Relaxed structures: ScF3

One point defect at a time was put into ScF3: F vacancy; Sc interstitial; H interstitial. The perfect cell has 32 atoms. Its lattice was held, and the atoms relaxed.

A neutral F vacancy in ScF3 (Pm-3m), 32-atom cell, spin-polarized, relaxed in r2SCAN (VASP):
{"group": "P4/mmm", "cell": {"a": 8.083, "c": 8.083}, "sites": [["F", "1a", 0, 0, 0], ["F", "1b", 0, 0, 0.5], ["F", "1d", 0.5, 0.5, 0.5], ["F", "2e", 0, 0.5, 0.5], ["F", "2f", 0, 0.5, 0], ["F", "8s", 0, 0.25, 0.2508], ["F", "8t", 0.2502, 0.5, 0.2428], ["Sc", "2g", 0, 0, 0.2501], ["Sc", "2h", 0.5, 0.5, 0.2456], ["Sc", "4i", 0, 0.5, 0.2494]]}

A neutral F vacancy in ScF3 (Pm-3m), 32-atom cell, spin-polarized, relaxed in PBEsol (VASP):
{"group": "P4/mmm", "cell": {"a": 8.053, "c": 8.053}, "sites": [["F", "1a", 0, 0, 0], ["F", "1b", 0, 0, 0.5], ["F", "1d", 0.5, 0.5, 0.5], ["F", "2e", 0, 0.5, 0.5], ["F", "2f", 0, 0.5, 0], ["F", "8s", 0, 0.25, 0.2512], ["F", "8t", 0.2505, 0.5, 0.2408], ["Sc", "2g", 0, 0, 0.2501], ["Sc", "2h", 0.5, 0.5, 0.246], ["Sc", "4i", 0, 0.5, 0.2492]]}

A neutral H interstitial in ScF3 (Pm-3m), 32-atom cell, spin-polarized, relaxed in r2SCAN (VASP):
{"group": "Pm-3m", "cell": {"a": 8.083}, "sites": [["F", "12i", 0, 0.2507, 0.2507], ["F", "12j", 0.2502, 0.2502, 0.5], ["H", "1a", 0, 0, 0], ["Sc", "8g", 0.2501, 0.2501, 0.2501]]}

A neutral H interstitial in ScF3 (Pm-3m), 32-atom cell, spin-polarized, relaxed in PBEsol (VASP):
{"group": "Pm-3m", "cell": {"a": 8.053}, "sites": [["F", "12i", 0, 0.2509, 0.2509], ["F", "12j", 0.2502, 0.2502, 0.5], ["H", "1a", 0, 0, 0], ["Sc", "8g", 0.2501, 0.2501, 0.2501]]}
